Trigonal Hf6AlC7 from first principles

This crystal was built from Hf6ZrC7 (R-3m; itself made from HfC by substitution) by replacing Zr by Al.

Method
We optimised the atoms and lattice with plane-wave PBE in VASP, keeping the symmetry. For comparison we relaxed it with the machine-learned potential SevenNet-0.

Computing times, on virtual CPUs of a shared server
Method | k-points | One run
PBE (VASP) | 10×10×10 | 3.6 min on 8 CPUs
r2SCAN (VASP) | 10×10×10 | 6.1 min on 16 CPUs
SevenNet-0 | n/a | 1.2 s on 1 CPU
One run is the wall time to compute the 14-atom cell from scratch, at fixed geometry with those k-points, plus any analysis of its bands, orbitals and charges, which differs between methods.

The density of states is a broadened average over interpolated bands, and can be 20% or more from the value at the Fermi level itself. The orbitals' densities at the program's own Fermi level add up to more than the PBE density of states. Two such values in three are over 10% too low, and some by half. The formation energy's elemental references include diamond-cubic C.

Structure
data_Hf6AlC7
_symmetry_space_group_name_H-M 'R-3m'
_symmetry_Int_Tables_number 166
_cell_length_a 3.273
_cell_length_b 3.273
_cell_length_c 55.306
_cell_angle_alpha 90
_cell_angle_beta 90
_cell_angle_gamma 120
loop_
_atom_site_label
_atom_site_fract_x
_atom_site_fract_y
_atom_site_fract_z
C1 0 0 0.4303
C2 0 0 0.1448
C3 0 0 0.2847
C4 0 0 0
Al1 0 0 0.5
Hf1 0 0 0.0729
Hf2 0 0 0.2112
Hf3 0 0 0.3576

Stability
At 0 K, SevenNet-0 finds no imaginary vibration in a supercell of 56 atoms.

Properties
Property | PBE | SevenNet-0
Formation energy (eV/atom) | −0.756 | −0.796
Volume per atom (Å³) | 12.21 | 12.22
Bulk modulus (GPa) | n/a | 243
Density of states within 0.4 eV of E_F (states/eV per atom) | 0.29 | n/a

It has no band gap in PBE, and the states at the Fermi level are mainly C p and Hf d.